NaInI4 (I-4)

The starting structure is a calculated one from the Alexandria database (agm005743451).

How was it computed?
r2SCAN: meta-GGA DFT (our DFT code), gave the structure
HSE06: hybrid DFT (our DFT code), at the r2SCAN geometry
PBEsol: plane-wave DFT (our DFT code), relaxed for itself

Computing times, on virtual CPUs of a shared AMD EPYC server
Method | k-points | One run
r2SCAN (our DFT code) | 5×5×5 | 74 s on 1 CPU
PBEsol (our DFT code) | 5×5×5 | 44 s on 1 CPU
r2SCAN+rVV10 (VASP) | 5×5×5 | not given
LMBJ (VASP) | 5×5×5 | not given
HSE06 (our DFT code) | 3×3×3 | 60 s on 1 CPU
HISS+SOC (our DFT code) | 3×3×3 | 2.5 min on 4 CPUs
One run is the wall time to compute the 6-atom cell from scratch, at fixed geometry with those k-points, plus any analysis of its bands, orbitals and charges, which differs between methods.

Spin-orbit coupling is left out of the properties listed below, though the crystal holds I. The formation energy's elemental references include the I2 molecule.

What does the calculation predict?
Property | Method and value
Band gap (eV) | r2SCAN gives 3.20, HSE06 gives 3.74, PBEsol gives 2.67
Formation energy (eV/atom) | r2SCAN gives −1.065, PBEsol gives −0.926
Volume per atom (Å³) | r2SCAN gives 49.90, PBEsol gives 47.22
Harmonic-mean electron mass (m_e) | r2SCAN gives 0.905, PBEsol gives 0.648
Harmonic-mean hole mass (m_e) | r2SCAN gives 1.33, PBEsol gives 1.19

In r2SCAN the gap is direct; the valence edge is mainly I p; the conduction edge is mainly I p and In s. Local-orbital WC in the program GPAW disagrees on the harmonic-mean electron mass, giving 2.536 m_e. LDA in the program GPAW disagrees on the volume per atom, giving 41.29 Å³.

What is known of its stability?
At 0 K, r2SCAN finds a vibration that is very soft or unstable.

Where are the atoms?
The crystal is tetragonal (I-4). Its primitive cell in fractional coordinates:
a, b, c = 7.569, 7.569, 7.569 Å; α, β, γ = 121.48°, 121.48°, 87.46°
Na 0 0 0
In 0.25 0.75 0.5
I 0.1863 0.6458 0.0608
I 0.3542 0.415 0.5405
I 0.585 0.1255 0.9392
I 0.8745 0.8137 0.4595